Relaxed structures from a DFT study of Pd on Si's site in Si3N4 (P63/m)

They can include metastable forms and reference structures, such as a clean host or a free molecule. Learned potentials proposed many of the starting structures, and made any amorphous part.

A periodic cell (N48PdSi35, charge -2, atomic moments summing to 1.7 μB), relaxed in r2SCAN:
84
Lattice="3.8028 -6.5866 5.8122 -7.6055 0 5.8122 -3.8028 -6.5866 -5.8122" pbc="T T T"
N -2.786 -8.745 -2.164
N -2.38 -4.542 -2.172
Si -4.022 -3.966 -2.17
N -6.306 -6.425 -2.132
N -1.062 -11.324 -1.003
Si -3.58 -9.268 -0.712
N -5.167 -8.549 -0.708
N -9.009 -6.779 -0.727
N -1.479 -6.731 -0.731
Si -6.218 -5.437 -0.719
Si -1.579 -5.01 -0.729
N -4.786 -4.469 -0.674
N -1.388 -1.942 -0.738
Pd -0.424 -10.269 0.655
N -7.602 -8.753 0.728
N -2.762 -8.74 0.737
Si -6.008 -8.093 0.746
Si -8.986 -7.701 0.738
N -2.392 -4.546 0.739
Si -4.004 -3.916 0.739
N -3.812 -2.201 0.736
Si -2.227 -1.513 0.725
Si -1.402 -7.614 0.762
N -6.195 -6.376 0.752
N 0.076 -8.339 0.88
Si -2.458 -12.06 2.202
Si -5.399 -11.634 2.183
N -3.815 -10.973 2.156
Si -3.583 -9.268 2.191
N -5.175 -8.545 2.201
N -8.996 -6.782 2.208
N -1.56 -6.72 2.237
Si -6.211 -5.428 2.199
Si 1.401 -5.394 2.185
Si -9.182 -5.031 2.17
Si -1.59 -5.011 2.202
N -7.56 -4.378 2.23
N -4.794 -4.426 2.191
N 0.008 -4.357 2.186
Si -7.375 -2.669 2.197
Si 0.216 -2.644 2.189
N -1.375 -1.947 2.187
N -1.059 -11.217 2.388
N -6.185 -11.156 3.627
Si -7.815 -10.549 3.631
N -2.786 -8.765 3.64
Si 1.542 -8.134 3.597
Si -1.391 -7.733 3.638
N 1.212 -6.444 3.554
Si -4.004 -3.882 3.624
N -6.565 -2.161 3.647
N -3.804 -2.184 3.613
Si -5.173 -1.129 3.64
N -7.616 -8.794 3.686
N -0.043 -8.819 3.659
Si -6.02 -8.109 3.671
Si -8.983 -7.725 3.659
N -6.19 -6.374 3.654
N -2.413 -4.546 3.654
Si -2.216 -1.521 3.651
Si 1.318 -5.503 5.035
Si -5.382 -11.623 5.111
N -3.764 -10.967 5.065
Si -3.584 -9.261 5.096
N -5.14 -8.508 5.106
N -1.444 -6.781 5.097
Si -6.192 -5.377 5.081
Si -1.605 -5.051 5.098
N -7.586 -4.354 5.106
N -0.021 -4.388 5.096
N -4.811 -4.346 5.056
Si -7.398 -2.633 5.089
N -6.081 -11.163 6.547
N -2.767 -8.769 6.549
Si -1.38 -7.734 6.545
N 1.3 -6.406 6.537
N -6.024 -6.255 6.523
N -2.439 -4.6 6.541
Si -4.014 -3.883 6.523
N -6.593 -2.134 6.547
Si -5.936 -7.982 6.567
N -5.118 -8.504 8.007
N -1.43 -6.778 7.992
N -4.814 -4.363 7.955

A periodic cell (N48PdSi35, charge -4), relaxed in r2SCAN:
84
Lattice="3.8028 -6.5866 5.8122 -7.6055 0 5.8122 -3.8028 -6.5866 -5.8122" pbc="T T T"
N -2.789 -8.715 -2.153
N -6.213 -6.4 -2.163
N -2.457 -4.645 -2.097
N -1.157 -10.954 -0.86
N -8.762 -6.838 -0.907
Si -3.584 -9.266 -0.703
N -5.188 -8.556 -0.71
N -1.417 -6.787 -0.652
Si -6.265 -5.421 -0.726
Si -1.593 -5.076 -0.693
N -4.844 -4.408 -0.672
N -1.361 -1.93 -0.729
N -7.642 -8.697 0.725
N -2.807 -8.736 0.747
Si -6.048 -8.087 0.744
Si -9.079 -7.443 0.744
N -6.195 -6.358 0.742
N -9.99 -5.796 0.734
Si -4.024 -3.921 0.744
N -3.79 -2.202 0.718
Si -2.206 -1.484 0.728
N 0.057 -8.588 0.791
Si -1.362 -7.76 0.778
N -2.423 -4.6 0.767
Si -2.407 -11.985 2.201
N -3.856 -10.996 2.172
Si -3.59 -9.289 2.186
N -5.178 -8.54 2.196
N -1.456 -6.771 2.22
Si -6.295 -5.42 2.192
Si 1.408 -5.38 2.196
Si -9.291 -5.122 2.19
Si -1.578 -5.056 2.204
N -7.666 -4.367 2.18
N -4.85 -4.417 2.191
N 0.004 -4.347 2.195
Si -7.409 -2.669 2.189
Si 0.242 -2.622 2.184
N -1.36 -1.946 2.18
N -1.161 -10.936 2.345
N -8.748 -6.816 2.389
N -3.76 -2.247 3.543
N -6.277 -11.293 3.58
Si -0.242 -10.512 3.631
N -2.8 -8.761 3.645
Si 1.578 -8.078 3.628
Si -1.385 -7.756 3.635
N 1.332 -6.373 3.617
N -2.439 -4.631 3.644
Si -4.016 -3.928 3.623
N -6.557 -2.191 3.629
Si -2.203 -1.513 3.64
Si -5.124 -1.198 3.566
Si -7.823 -10.517 3.685
N -7.543 -8.812 3.707
N 0.003 -8.777 3.687
Si -5.997 -8.08 3.662
Si -8.912 -7.778 3.732
N -6.169 -6.346 3.659
Si -5.475 -11.732 5.09
N -3.857 -10.967 5.098
Si -3.61 -9.267 5.094
N -5.108 -8.434 5.098
N -1.443 -6.798 5.083
Si -6.208 -5.388 5.104
Si 1.383 -5.394 5.079
Si -1.621 -5.069 5.101
N -7.606 -4.358 5.115
N -0.052 -4.387 5.103
N -4.827 -4.347 5.08
Si -7.374 -2.633 5.101
N -2.769 -8.794 6.543
Si -1.38 -7.766 6.509
N 1.377 -6.366 6.543
N -2.474 -4.609 6.53
Si -4.039 -3.807 6.544
N -6.574 -2.104 6.545
Pd -7.095 -10.586 6.559
Si -6 -8.052 6.558
N -6.117 -6.29 6.55
N -1.415 -6.825 7.931
N -5.11 -8.431 8.021
Si -1.628 -5.101 7.975
N -4.83 -4.336 7.975

A periodic cell (N96PdSi71, charge -2, atomic moments summing to 1.7 μB), relaxed in r2SCAN:
168
Lattice="0 13.1731 0 11.4083 6.5866 0 -3.8028 6.5866 -11.6244" pbc="T T T"
N -2.264 8.535 -10.899
N 1.027 10.977 -10.9
N 3.804 10.981 -10.895
Si -2.205 11.686 -10.903
Si 5.392 11.682 -10.9
Si 2.415 12.009 -10.902
N -2.313 13.437 -10.906
N 5.185 13.397 -10.904
N 1.325 15.121 -10.907
Pd 7.187 15.762 -10.901
Si -0.23 15.873 -10.911
N -2.791 17.614 -10.899
N -0.005 17.582 -10.904
N 4.816 17.586 -10.9
N 7.627 17.79 -10.896
Si 1.593 18.24 -10.897
Si -1.382 18.639 -10.9
Si 6.215 18.645 -10.896
N 1.413 19.965 -10.891
N 5.197 21.762 -10.89
Si 3.606 22.437 -10.885
N 2.37 12.956 -9.45
Si -2.413 14.35 -9.455
Si 2.175 14.682 -9.462
N -1.03 15.393 -9.452
N 3.744 15.359 -9.462
N -1.388 6.377 -9.423
Si -1.578 8.117 -9.446
N 0.034 8.782 -9.399
Si 0.211 10.494 -9.442
N -1.35 11.228 -9.447
N 6.224 11.222 -9.439
Si 5.129 14.313 -9.392
Si 4.019 17.064 -9.448
N 2.427 17.785 -9.446
N 6.14 19.585 -9.426
Si 1.391 20.912 -9.435
Si 6.018 21.298 -9.433
N 2.807 21.912 -9.441
N 7.609 21.976 -9.442
Si 7.812 23.695 -9.445
N 6.418 15.283 -9.081
Si -1.376 5.436 -7.984
N -2.398 8.575 -7.966
Si 3.592 9.246 -7.987
N 1.025 10.994 -7.988
N 3.787 10.953 -7.993
N 8.621 11.01 -7.986
Si 5.371 11.637 -7.979
Si -2.218 11.654 -8.011
Si 2.422 12.013 -7.994
N -2.396 13.387 -8.012
N 1.365 15.135 -8.002
Si -0.206 15.861 -8.013
N 0.008 17.571 -7.986
N 4.801 17.607 -7.992
N 7.602 17.57 -7.951
Si 1.602 18.236 -7.991
Si 6.219 18.604 -7.997
N 1.425 19.959 -7.983
N 5.189 21.755 -7.977
N 5.093 13.322 -7.941
Si 7.4 15.836 -7.916
Si 2.23 14.693 -6.561
N -1.018 15.351 -6.581
N 3.819 15.37 -6.554
Si 8.991 20.914 -6.557
N -1.401 6.384 -6.528
Si 1.384 7.737 -6.533
Si -1.584 8.111 -6.527
N 2.792 8.747 -6.534
N 0.012 8.782 -6.517
Si 0.208 10.5 -6.544
Si 7.817 10.503 -6.536
N -1.373 11.211 -6.548
N 6.228 11.196 -6.532
N 2.383 12.965 -6.544
Si 5.205 14.327 -6.532
Si 4.021 17.085 -6.543
N 2.432 17.784 -6.535
N 6.193 19.557 -6.535
Si 6.022 21.279 -6.534
N 7.611 21.96 -6.538
N 6.616 15.324 -6.434
N 0.005 4.39 -5.107
Si 1.595 5.062 -5.084
Si -1.375 5.432 -5.08
N 1.414 6.788 -5.081
N 5.185 8.56 -5.083
Si 3.598 9.259 -5.089
N 1.019 10.999 -5.09
N 3.8 10.975 -5.097
N 8.621 11.009 -5.085
Si 5.391 11.654 -5.081
Si 2.42 12.019 -5.094
N 5.209 13.372 -5.07
N 1.399 15.153 -5.118
N 9.006 15.155 -5.061
Si -0.193 15.842 -5.144
N 4.822 17.585 -5.088
N 7.61 17.563 -5.057
Si 9.198 18.246 -5.097
Si 6.226 18.602 -5.087
N 9.007 19.965 -5.111
Si 7.414 15.841 -5.029
N -0.993 15.33 -3.739
N 3.815 15.366 -3.652
N 2.434 4.621 -3.633
N 6.184 6.38 -3.637
Si 1.386 7.739 -3.63
Si 6.022 8.104 -3.631
N 0.013 8.786 -3.624
N 2.783 8.766 -3.642
N 7.612 8.786 -3.637
Si 0.212 10.503 -3.637
Si 7.817 10.503 -3.63
N 6.225 11.193 -3.634
N 2.398 12.971 -3.648
N 10.001 12.97 -3.63
Si 5.191 14.323 -3.624
Si 2.218 14.7 -3.65
Si 9.833 14.693 -3.619
N 6.6 15.33 -3.593
Si 4.016 17.084 -3.635
N 10.035 17.788 -3.643
Si 9.004 20.918 -3.648
Si -0.21 2.667 -2.257
N 0 4.4 -2.22
Si 1.588 5.066 -2.171
Si 6.225 5.427 -2.186
N 1.415 6.801 -2.176
N 5.16 8.546 -2.191
Si 3.592 9.275 -2.196
N 1.016 11.008 -2.186
N 3.808 10.984 -2.203
N 8.599 11.027 -2.184
Si 5.402 11.651 -2.176
Si 2.425 12.023 -2.192
Si 10.023 12.018 -2.17
N 5.224 13.372 -2.173
N 1.397 15.157 -2.208
N 8.997 15.17 -2.177
Si 7.398 15.833 -2.152
N 7.591 17.541 -2.168
N 4.827 17.581 -2.188
Si 9.174 18.225 -2.198
N 8.897 19.912 -2.24
N 10.197 8.727 -1.096
Si 8.927 7.729 -0.789
N 2.414 12.964 -0.753
N 3.837 15.368 -0.772
Si 4.015 3.907 -0.734
N 2.453 4.641 -0.734
N 6.171 6.37 -0.73
Si 1.391 7.764 -0.731
Si 5.973 8.094 -0.727
N 0.005 8.803 -0.726
N 2.773 8.807 -0.749
N 7.54 8.772 -0.725
Si 0.206 10.522 -0.728
Si 7.821 10.475 -0.728
N 6.228 11.197 -0.723
N 9.944 12.999 -0.741
Si 5.194 14.325 -0.722
Si 2.224 14.704 -0.73
Si 9.822 14.712 -0.724
N 6.61 15.325 -0.703
N 10.027 17.809 -0.736

A periodic cell (N96PdSi71, atomic moments summing to 1.6 μB), relaxed in r2SCAN:
168
Lattice="0 13.1731 0 11.4083 6.5866 0 -3.8028 6.5866 -11.6244" pbc="T T T"
N 7.677 17.853 -11.034
N -2.349 8.634 -10.873
N 1.027 10.98 -10.901
N 3.795 10.967 -10.896
Si 5.386 11.643 -10.899
Si -2.096 11.742 -10.92
Si 2.419 12.01 -10.901
N -2.313 13.45 -10.904
N 5.155 13.355 -10.904
N 1.348 15.132 -10.902
Si -0.219 15.868 -10.901
N 4.926 17.488 -10.891
N -2.785 17.601 -10.895
N 0.004 17.581 -10.899
Si 1.6 18.242 -10.896
Si -1.382 18.626 -10.895
Si 6.191 18.702 -10.922
N 1.404 19.963 -10.891
N 5.184 21.75 -10.893
Si 3.588 22.428 -10.891
Pd 7.229 16.026 -10.779
N -1.347 11.229 -9.455
Si 2.183 14.678 -9.451
N 3.776 15.346 -9.453
N 2.456 17.793 -9.453
N -1.413 6.39 -9.435
Si -1.587 8.119 -9.42
N 0.013 8.779 -9.423
Si 0.223 10.491 -9.444
N 6.222 11.205 -9.436
N 2.378 12.955 -9.446
Si 5.104 14.24 -9.409
Si -2.41 14.356 -9.439
N -1.021 15.381 -9.442
Si 4.023 17.048 -9.435
N 6.156 19.572 -9.44
Si 1.383 20.906 -9.437
Si 6.016 21.304 -9.438
N 2.791 21.912 -9.442
N 7.608 21.968 -9.443
Si 7.815 23.689 -9.443
N 6.564 15.057 -9.205
Si -1.379 5.435 -7.988
N -2.39 8.575 -7.954
Si 3.587 9.24 -7.988
N 3.787 10.948 -7.991
N 1.02 10.988 -7.988
Si -2.219 11.64 -8.014
Si 5.375 11.616 -7.972
Si 2.421 12.007 -7.988
N -2.411 13.369 -8.008
N 1.37 15.138 -7.995
Si -0.205 15.859 -7.996
N 7.592 17.521 -8.046
N 0.01 17.572 -7.994
N 4.828 17.556 -7.993
Si 1.606 18.238 -7.994
Si 6.219 18.586 -8.001
N 1.416 19.958 -7.986
N 5.183 21.736 -7.985
N 8.624 24.175 -7.986
N 5.092 13.315 -7.938
Si 7.406 15.777 -7.927
N -1.385 11.197 -6.554
N -1.02 15.343 -6.56
N 6.199 19.538 -6.55
Si 8.988 20.905 -6.551
N -1.403 6.377 -6.531
Si 1.386 7.734 -6.533
Si -1.573 8.102 -6.516
N 2.79 8.744 -6.535
N 0.013 8.779 -6.523
Si 0.206 10.497 -6.539
Si 7.819 10.492 -6.535
N 6.23 11.186 -6.526
N 2.38 12.958 -6.538
Si 5.17 14.305 -6.517
Si 2.211 14.683 -6.545
N 6.59 15.308 -6.478
N 3.802 15.359 -6.539
Si 4.014 17.071 -6.537
N 2.435 17.787 -6.54
Si 6.019 21.268 -6.539
N 7.608 21.947 -6.544
N 0.003 4.384 -5.092
Si 1.594 5.062 -5.087
Si -1.379 5.425 -5.084
N 1.412 6.786 -5.081
N 5.18 8.546 -5.089
Si 3.595 9.253 -5.088
N 1.013 10.999 -5.088
N 3.8 10.969 -5.085
N 8.626 10.994 -5.084
Si 5.392 11.643 -5.074
Si 2.418 12.014 -5.083
N 5.201 13.363 -5.062
N 1.381 15.145 -5.098
N 8.992 15.144 -5.071
Si -0.207 15.839 -5.112
Si 7.401 15.832 -5.053
N 4.821 17.575 -5.09
N 7.604 17.552 -5.093
Si 9.195 18.233 -5.096
Si 6.223 18.594 -5.091
N 9.008 19.956 -5.103
N -1.013 15.333 -3.681
N 2.432 4.619 -3.635
N 6.187 6.373 -3.641
Si 1.383 7.742 -3.633
Si 6.015 8.098 -3.636
N 0.005 8.783 -3.626
N 2.784 8.765 -3.636
N 7.605 8.775 -3.637
Si 0.212 10.5 -3.633
Si 7.817 10.489 -3.635
N 6.233 11.195 -3.624
N 2.392 12.971 -3.635
N 9.994 12.968 -3.635
Si 5.183 14.32 -3.62
Si 2.213 14.696 -3.64
Si 9.822 14.695 -3.625
N 6.589 15.332 -3.612
N 3.807 15.364 -3.637
Si 4.014 17.079 -3.636
N 10.033 17.785 -3.642
Si 8.988 20.907 -3.648
Si -0.216 2.662 -2.219
N -0.004 4.394 -2.189
Si 1.592 5.072 -2.183
Si 6.224 5.425 -2.188
N 1.404 6.8 -2.175
N 5.168 8.551 -2.188
Si 3.595 9.278 -2.191
N 1.02 11.007 -2.181
N 3.813 10.992 -2.175
N 8.625 10.988 -2.184
Si 5.411 11.654 -2.168
Si 2.423 12.031 -2.177
Si 10.019 12.018 -2.189
N 5.215 13.374 -2.168
N 1.387 15.169 -2.196
N 8.984 15.173 -2.185
Si 7.387 15.84 -2.168
N 4.835 17.566 -2.192
N 7.595 17.55 -2.178
Si 9.184 18.221 -2.193
N 8.942 19.928 -2.217
N 10.3 8.671 -0.922
Si 8.937 7.701 -0.755
N 9.919 13.009 -0.757
Si 4.034 3.902 -0.738
N 2.477 4.654 -0.749
N 6.173 6.369 -0.732
Si 1.393 7.778 -0.741
Si 5.983 8.092 -0.73
N 0.001 8.799 -0.726
N 2.784 8.801 -0.74
N 7.568 8.761 -0.721
Si 0.21 10.518 -0.726
Si 7.834 10.457 -0.739
N 6.265 11.209 -0.71
N 2.38 12.984 -0.725
Si 5.179 14.323 -0.719
Si 2.192 14.718 -0.727
Si 9.811 14.735 -0.734
N 6.588 15.334 -0.715
N 3.803 15.366 -0.735
N 10.027 17.792 -0.733

A periodic cell (N96PdSi71, charge +2), relaxed in r2SCAN:
168
Lattice="0 13.1731 0 11.4083 6.5866 0 -3.8028 6.5866 -11.6244" pbc="T T T"
Pd 7.226 16.041 -10.965
N -2.359 8.664 -10.907
N 1.025 10.987 -10.898
N 3.796 10.968 -10.899
Si 5.388 11.63 -10.903
Si -2.066 11.751 -10.879
Si 2.425 12.013 -10.899
N 5.15 13.348 -10.904
N -2.339 13.44 -10.898
N 1.352 15.138 -10.902
Si -0.219 15.867 -10.903
N 4.943 17.467 -10.899
N -2.779 17.598 -10.902
N 0.006 17.581 -10.899
Si 1.598 18.247 -10.895
Si -1.38 18.622 -10.899
Si 6.16 18.723 -10.872
N 1.403 19.969 -10.893
N 5.181 21.75 -10.892
Si 3.585 22.431 -10.893
N 7.666 17.835 -10.769
Si 2.181 14.683 -9.452
N 3.78 15.356 -9.459
N 2.464 17.806 -9.455
N -1.425 6.4 -9.446
Si -1.592 8.123 -9.42
N 0.001 8.784 -9.437
N 2.785 8.758 -9.439
Si 0.238 10.495 -9.434
N -1.328 11.24 -9.427
N 6.232 11.208 -9.446
N 2.386 12.963 -9.448
Si 5.111 14.272 -9.446
Si -2.416 14.368 -9.431
N -1.021 15.379 -9.446
Si 4.023 17.055 -9.425
N 6.125 19.596 -9.411
Si 1.386 20.912 -9.439
Si 6.005 21.331 -9.425
N 7.604 21.974 -9.443
Si 7.823 23.694 -9.446
N 6.575 15.186 -9.319
Si -1.378 5.441 -7.99
N -2.402 8.578 -7.967
Si 3.585 9.264 -7.983
N 1.034 10.987 -7.984
N 3.801 10.977 -7.995
Si 5.396 11.634 -7.986
Si -2.207 11.665 -7.991
Si 2.424 12.018 -7.991
N -2.407 13.387 -8.003
N 5.172 13.361 -7.978
N 1.371 15.146 -7.999
Si -0.205 15.865 -7.999
N 0.013 17.58 -8
N 4.832 17.564 -7.987
N 7.599 17.561 -8.017
Si 1.608 18.249 -7.992
Si 6.213 18.608 -7.975
N 1.415 19.968 -7.99
N 5.179 21.76 -7.974
N 8.629 24.18 -7.991
Si 7.422 15.83 -7.947
Si 2.213 14.688 -6.551
N -1.019 15.354 -6.561
N -1.403 6.381 -6.531
Si 1.389 7.74 -6.534
Si -1.575 8.103 -6.518
N 0.011 8.783 -6.534
N 2.787 8.759 -6.534
Si 0.213 10.5 -6.536
Si 7.82 10.504 -6.538
N -1.375 11.207 -6.546
N 6.235 11.205 -6.536
N 2.394 12.966 -6.545
Si 5.182 14.326 -6.529
N 6.594 15.335 -6.515
N 3.805 15.366 -6.546
Si 4.011 17.08 -6.532
N 2.433 17.791 -6.537
N 6.189 19.555 -6.533
Si 8.987 20.921 -6.548
Si 6.015 21.285 -6.53
N 7.608 21.96 -6.54
N 0.003 4.387 -5.075
Si 1.593 5.068 -5.084
Si -1.379 5.427 -5.082
N 1.413 6.791 -5.083
N 5.177 8.555 -5.081
Si 3.594 9.259 -5.085
N 1.019 11 -5.087
N 3.805 10.976 -5.088
N 8.627 10.997 -5.084
Si 5.397 11.652 -5.083
Si 2.422 12.016 -5.092
N 5.211 13.375 -5.081
N 1.383 15.147 -5.104
N 8.987 15.138 -5.073
Si -0.204 15.844 -5.118
Si 7.403 15.841 -5.066
N 4.817 17.584 -5.083
N 7.605 17.559 -5.09
Si 9.197 18.24 -5.094
Si 6.221 18.601 -5.083
N 9.005 19.961 -5.107
Si 2.229 14.689 -3.663
N -1.017 15.323 -3.684
Si 8.974 20.909 -3.662
N 2.419 4.613 -3.623
N 6.195 6.377 -3.631
Si 1.383 7.741 -3.634
Si 6.01 8.102 -3.634
N 0.003 8.779 -3.629
N 2.783 8.765 -3.633
N 7.602 8.779 -3.636
Si 0.215 10.497 -3.637
Si 7.815 10.493 -3.64
N 6.236 11.206 -3.627
N 2.4 12.967 -3.642
N 10.006 12.954 -3.617
Si 5.188 14.324 -3.631
Si 9.824 14.685 -3.625
N 6.591 15.338 -3.623
N 3.813 15.369 -3.641
Si 4.009 17.085 -3.632
N 10.036 17.785 -3.644
Si -0.197 2.621 -2.248
Si 1.587 5.065 -2.171
Si 6.224 5.424 -2.183
N 1.393 6.79 -2.174
N 5.169 8.553 -2.184
Si 3.593 9.275 -2.189
N 1.023 11.003 -2.185
N 3.813 10.989 -2.173
N 8.634 10.97 -2.178
Si 5.408 11.659 -2.174
Si 2.424 12.025 -2.186
Si 10.022 12.004 -2.172
N 5.215 13.38 -2.175
N 1.4 15.156 -2.216
N 8.984 15.152 -2.178
Si 7.39 15.834 -2.173
N 7.595 17.546 -2.179
N 4.822 17.58 -2.182
Si 9.187 18.203 -2.198
N 8.93 19.924 -2.223
N -0.01 4.353 -2.104
N 10.366 8.501 -0.922
Si 8.885 7.662 -0.755
Si 2.211 14.7 -0.764
Si 4.027 3.911 -0.73
N 2.451 4.646 -0.722
N 6.193 6.375 -0.729
Si 1.386 7.775 -0.745
Si 5.979 8.095 -0.729
N 0 8.797 -0.724
N 2.782 8.788 -0.737
N 7.574 8.768 -0.72
Si 0.216 10.517 -0.73
Si 7.82 10.468 -0.742
N 6.263 11.219 -0.712
N 2.38 12.981 -0.73
N 9.964 12.988 -0.726
Si 5.184 14.323 -0.724
Si 9.815 14.729 -0.726
N 6.586 15.338 -0.72
N 3.8 15.37 -0.737
N 10.031 17.791 -0.738

A periodic cell (N96PdSi71, charge -4), relaxed in r2SCAN:
168
Lattice="0 13.1731 0 11.4083 6.5866 0 -3.8028 6.5866 -11.6244" pbc="T T T"
Pd 7.203 15.358 -11.449
N -2.229 8.549 -10.894
N 1.027 10.956 -10.892
N 3.791 10.951 -10.896
Si -2.244 11.652 -10.895
Si 5.37 11.67 -10.888
Si 2.411 11.994 -10.895
N 5.067 13.344 -10.862
N -2.289 13.436 -10.891
N 1.263 15.077 -10.873
Si -0.252 15.879 -10.886
N -2.778 17.611 -10.896
N 0.01 17.58 -10.9
N 4.795 17.635 -10.892
N 7.633 17.706 -10.879
Si 1.642 18.208 -10.942
Si -1.362 18.641 -10.905
Si 6.26 18.581 -10.896
N 1.435 19.95 -10.908
N 5.199 21.75 -10.893
Si 3.605 22.414 -10.899
Si -1.572 8.113 -9.462
Si 2.178 14.683 -9.455
Si 4.027 17.072 -9.474
Si 1.396 20.895 -9.452
N -1.374 6.371 -9.425
N 0.047 8.771 -9.391
Si 0.205 10.484 -9.439
N -1.342 11.237 -9.431
N 6.223 11.206 -9.44
N 2.353 12.95 -9.445
Si -2.414 14.342 -9.441
Si 5.156 14.332 -9.417
N -1.052 15.411 -9.415
N 3.745 15.363 -9.434
N 2.42 17.772 -9.445
N 6.161 19.576 -9.428
Si 6.019 21.277 -9.439
N 2.814 21.896 -9.446
N 7.606 21.971 -9.439
Si 7.814 23.689 -9.449
N 6.474 15.289 -9.281
Si -1.372 5.434 -7.99
N -2.402 8.573 -7.989
Si 3.597 9.245 -7.996
N 1.024 10.986 -7.979
N 3.787 10.956 -8.001
N 8.619 11.013 -7.991
Si 5.371 11.649 -7.991
Si -2.222 11.651 -8.003
Si 2.416 12.012 -7.996
N 5.112 13.336 -7.952
N -2.391 13.392 -7.98
N 1.355 15.129 -7.989
Si 7.379 15.823 -8.038
Si -0.214 15.857 -7.974
N 0.007 17.566 -7.969
N 4.802 17.61 -7.994
N 7.604 17.562 -7.954
Si 1.602 18.23 -8
Si 6.226 18.597 -8.007
N 1.428 19.956 -7.986
N 5.19 21.746 -7.978
Si -1.593 8.116 -6.551
Si 5.208 14.334 -6.55
Si 2.229 14.698 -6.555
Si 4.022 17.09 -6.551
N -1.395 6.388 -6.54
Si 1.382 7.738 -6.54
N 2.794 8.746 -6.54
N 0.008 8.785 -6.519
Si 0.202 10.504 -6.536
Si 7.811 10.51 -6.544
N -1.372 11.227 -6.529
N 6.218 11.192 -6.545
N 2.382 12.968 -6.547
N 6.615 15.338 -6.505
N -1.012 15.355 -6.523
N 3.818 15.374 -6.548
N 2.432 17.788 -6.534
N 6.199 19.558 -6.537
Si 8.996 20.921 -6.519
Si 6.023 21.279 -6.532
N 7.611 21.964 -6.529
N 0.008 4.392 -5.098
Si 1.597 5.066 -5.079
Si -1.367 5.441 -5.086
N 1.418 6.797 -5.083
N 5.185 8.556 -5.076
Si 3.599 9.261 -5.091
N 1.011 11.01 -5.084
N 3.788 10.978 -5.116
N 8.617 11.031 -5.108
Si 5.377 11.657 -5.097
Si 2.415 12.026 -5.095
N 5.221 13.378 -5.088
N 1.412 15.158 -5.111
N 9.002 15.168 -5.087
Si -0.183 15.837 -5.063
Si 7.409 15.854 -5.083
N 4.828 17.594 -5.093
N 7.613 17.576 -5.064
Si 9.198 18.27 -5.075
Si 6.231 18.613 -5.085
N 9.011 19.991 -5.057
N 6.185 11.17 -3.666
N 2.405 12.972 -3.652
N 10.039 13.006 -3.661
N 3.836 15.366 -3.673
N 2.448 4.638 -3.634
N 6.2 6.389 -3.629
Si 1.384 7.75 -3.628
Si 6.033 8.121 -3.611
N 0.013 8.804 -3.63
N 2.774 8.785 -3.648
N 7.622 8.82 -3.605
Si 0.211 10.518 -3.625
Si 7.801 10.556 -3.647
Si 5.208 14.321 -3.635
Si 2.23 14.709 -3.644
Si 9.833 14.713 -3.64
N -0.941 15.32 -3.638
N 6.612 15.343 -3.625
Si 4.019 17.081 -3.641
N 10.035 17.803 -3.624
Si 9.035 20.964 -3.573
N 8.508 11.231 -2.266
N 0.002 4.446 -2.231
Si 1.589 5.074 -2.165
Si 6.217 5.424 -2.18
N 1.436 6.818 -2.175
N 5.123 8.516 -2.187
Si 3.58 9.284 -2.189
N 1.02 11.021 -2.181
N 3.815 10.986 -2.208
Si 5.439 11.627 -2.158
Si 2.441 12.031 -2.189
Si 10.019 12.054 -2.191
N 5.247 13.362 -2.192
N 1.436 15.196 -2.225
N 9.005 15.172 -2.187
Si 7.412 15.846 -2.175
N 4.833 17.567 -2.196
N 7.605 17.563 -2.171
Si 9.192 18.258 -2.166
N 8.995 19.956 -2.162
Si -0.245 2.711 -2.041
N 9.602 9.295 -1.216
Si 8.059 10.32 -0.784
N 2.43 12.967 -0.754
N 3.854 15.362 -0.785
Si 4.012 3.898 -0.733
N 2.464 4.654 -0.731
N 6.113 6.338 -0.724
Si 1.394 7.761 -0.715
Si 8.937 7.787 -0.703
Si 5.906 8.063 -0.7
N 0.007 8.805 -0.725
N 2.761 8.825 -0.738
Si 0.211 10.523 -0.721
N 6.272 11.139 -0.743
N 9.98 12.999 -0.736
Si 5.202 14.314 -0.739
Si 2.213 14.716 -0.733
Si 9.828 14.696 -0.725
N 6.621 15.32 -0.729
N 10.027 17.795 -0.714
N 7.437 8.697 -0.636
